Relaxed structures: Ni3Cu3Al2

Films of Ni3Cu3Al2 with (11-20) faces were cut to different thicknesses. Each has the bulk's composition, and bare surfaces. Indices refer to the conventional cell of the ordered crystal (R-3m). The in-plane lattice was held at the bulk's, and all atoms relaxed.

The (11-20) surface of Ni3Cu3Al2 (R-3m), 4.1 Å film, relaxed in PBE:
16
Lattice="7.0801 0 0 -2.3362 6.6456 0 0 0 15.0335" pbc="T T F"
Al 1.245 1.759 6.448
Cu -1.168 3.323 6.419
Al 3.499 4.886 6.448
Cu 5.927 0.796 6.494
Cu -1.184 5.849 6.494
Ni 3.54 0 6.577
Ni 3.605 2.438 6.613
Ni 1.139 4.208 6.613
Ni 2.307 0.885 8.42
Ni 2.437 5.76 8.42
Cu -0.015 2.527 8.54
Ni 2.372 3.323 8.457
Cu 4.759 4.119 8.54
Cu 0 0 8.614
Al 4.667 1.564 8.585
Al 0.077 5.082 8.585

The (11-20) surface of Ni3Cu3Al2 (R-3m), 6.1 Å film, relaxed in PBE:
24
Lattice="7.0801 0 0 -2.3362 6.6456 0 0 0 17.067" pbc="T T F"
Cu 5.913 0.823 6.477
Al 1.283 1.715 6.477
Cu -1.168 3.323 6.467
Al 3.461 4.931 6.477
Cu -1.169 5.822 6.477
Ni 3.54 0 6.591
Ni 3.594 2.477 6.603
Ni 1.15 4.169 6.603
Cu 0 0 8.534
Ni 2.315 0.876 8.534
Al 4.653 1.555 8.534
Cu 0.006 2.526 8.534
Ni 2.372 3.323 8.534
Cu 4.738 4.12 8.534
Al 0.091 5.091 8.534
Ni 2.429 5.77 8.534
Ni 3.54 0 10.476
Ni 3.594 2.477 10.464
Ni 1.15 4.169 10.464
Cu 5.913 0.823 10.59
Al 1.283 1.715 10.59
Cu -1.168 3.323 10.6
Al 3.461 4.931 10.59
Cu -1.169 5.822 10.59

The (11-20) surface of Ni3Cu3Al2 (R-3m), 8.1 Å film, relaxed in PBE:
32
Lattice="7.0801 0 0 -2.3362 6.6456 0 0 0 19.1005" pbc="T T F"
Cu 5.912 0.834 6.43
Cu -1.168 5.812 6.43
Al 1.292 1.692 6.504
Cu -1.168 3.323 6.484
Al 3.452 4.954 6.504
Ni 3.54 0 6.63
Ni 3.588 2.491 6.585
Ni 1.156 4.155 6.585
Cu 0 0 8.488
Al 4.647 1.56 8.503
Ni 2.372 3.323 8.52
Al 0.097 5.085 8.503
Ni 2.316 0.873 8.599
Cu 0.006 2.526 8.558
Cu 4.738 4.12 8.558
Ni 2.427 5.773 8.599
Cu 5.906 0.797 10.542
Ni 3.596 2.45 10.502
Ni 1.148 4.195 10.502
Cu -1.162 5.849 10.542
Ni 3.54 0 10.581
Al 1.265 1.762 10.598
Cu -1.168 3.323 10.612
Al 3.479 4.883 10.598
Ni 2.324 0.832 12.515
Ni 2.372 3.323 12.47
Ni 2.42 5.814 12.515
Cu 0 0 12.617
Al 4.62 1.631 12.596
Al 0.123 5.014 12.596
Cu 0 2.489 12.671
Cu 4.744 4.157 12.671

The (11-20) surface of Ni3Cu3Al2 (R-3m), 10.2 Å film, relaxed in PBE:
40
Lattice="7.0801 0 0 -2.3362 6.6456 0 0 0 21.134" pbc="T T F"
Cu 5.909 0.835 6.459
Al 1.291 1.687 6.474
Cu -1.168 3.323 6.465
Al 3.453 4.959 6.474
Cu -1.165 5.811 6.459
Ni 3.54 0 6.607
Ni 3.57 2.502 6.612
Ni 1.174 4.143 6.612
Cu 0 0 8.511
Al 4.642 1.58 8.535
Cu 0.013 2.514 8.523
Cu 4.731 4.132 8.523
Al 0.102 5.066 8.535
Ni 2.328 0.858 8.56
Ni 2.372 3.323 8.574
Ni 2.416 5.787 8.56
Ni 3.54 0 10.567
Cu 5.918 0.802 10.567
Al 1.293 1.747 10.567
Ni 3.606 2.464 10.567
Cu -1.168 3.323 10.567
Ni 1.138 4.182 10.567
Al 3.451 4.899 10.567
Cu -1.174 5.843 10.567
Cu 0 0 12.623
Ni 2.328 0.858 12.574
Al 4.642 1.58 12.599
Cu 0.013 2.514 12.611
Ni 2.372 3.323 12.56
Cu 4.731 4.132 12.611
Al 0.102 5.066 12.599
Ni 2.416 5.787 12.574
Ni 3.54 0 14.527
Ni 3.57 2.502 14.522
Ni 1.174 4.143 14.522
Cu 5.909 0.835 14.675
Al 1.291 1.687 14.66
Cu -1.168 3.323 14.669
Al 3.453 4.959 14.66
Cu -1.165 5.811 14.675
